Relaxed structures: CSe2

Hydrostatic pressure was applied to CSe2. The atoms and the lattice relaxed at each pressure.

CSe2 (Pnma), at 2 GPa, relaxed in HSE06+D3 (VASP):
{"group": "Pnma", "cell": {"a": 8.549, "b": 6.442, "c": 5.629}, "sites": [["C", "4c", 0.1315, 0.25, 0.5023], ["Se", "4c", 0.0126, 0.25, 0.7413], ["Se", "4c", 0.2485, 0.75, 0.7647]]}

CSe2 (Pnma), at 2 GPa, relaxed in rVV10 (our DFT code):
{"group": "Pnma", "cell": {"a": 8.403, "b": 6.288, "c": 5.576}, "sites": [["C", "4c", 0.131, 0.25, 0.5012], ["Se", "4c", 0.0085, 0.25, 0.7471], ["Se", "4c", 0.2448, 0.75, 0.7574]]}

CSe2 (Pnma), at 2 GPa, relaxed in r2SCAN+D3(BJ) (our DFT code):
{"group": "Pnma", "cell": {"a": 8.365, "b": 6.306, "c": 5.616}, "sites": [["C", "4c", 0.1304, 0.25, 0.5009], ["Se", "4c", 0.0093, 0.25, 0.7418], ["Se", "4c", 0.2471, 0.75, 0.7616]]}

CSe2 (Pnma), at 4 GPa, relaxed in HSE06+D3 (VASP):
{"group": "Pnma", "cell": {"a": 8.274, "b": 6.14, "c": 5.455}, "sites": [["C", "4c", 0.1306, 0.25, 0.5021], ["Se", "4c", 0.009, 0.25, 0.7497], ["Se", "4c", 0.246, 0.75, 0.7566]]}

CSe2 (Pnma), at 4 GPa, relaxed in rVV10 (our DFT code):
{"group": "Pnma", "cell": {"a": 8.26, "b": 6.062, "c": 5.436}, "sites": [["C", "4c", 0.1301, 0.25, 0.5015], ["Se", "4c", 0.0061, 0.25, 0.7541], ["Se", "4c", 0.2436, 0.75, 0.7517]]}

CSe2 (Pnma), at 4 GPa, relaxed in r2SCAN+D3(BJ) (our DFT code):
{"group": "Pnma", "cell": {"a": 8.218, "b": 6.056, "c": 5.447}, "sites": [["C", "4c", 0.1295, 0.25, 0.5014], ["Se", "4c", 0.0067, 0.25, 0.75], ["Se", "4c", 0.2457, 0.75, 0.755]]}

CSe2 (Pnma), at 8 GPa, relaxed in HSE06+D3 (VASP):
{"group": "Pnma", "cell": {"a": 8.052, "b": 5.761, "c": 5.221}, "sites": [["C", "4c", 0.1293, 0.25, 0.5022], ["Se", "4c", 0.0047, 0.25, 0.7609], ["Se", "4c", 0.2433, 0.75, 0.7471]]}

CSe2 (Pnma), at 8 GPa, relaxed in rVV10 (our DFT code):
{"group": "Pnma", "cell": {"a": 8.114, "b": 5.762, "c": 5.241}, "sites": [["C", "4c", 0.1291, 0.25, 0.5015], ["Se", "4c", 0.0031, 0.25, 0.7634], ["Se", "4c", 0.2417, 0.75, 0.7439]]}

CSe2 (Pnma), at 8 GPa, relaxed in r2SCAN+D3(BJ) (our DFT code):
{"group": "Pnma", "cell": {"a": 8.05, "b": 5.743, "c": 5.23}, "sites": [["C", "4c", 0.1286, 0.25, 0.5016], ["Se", "4c", 0.0038, 0.25, 0.7607], ["Se", "4c", 0.2436, 0.75, 0.7462]]}
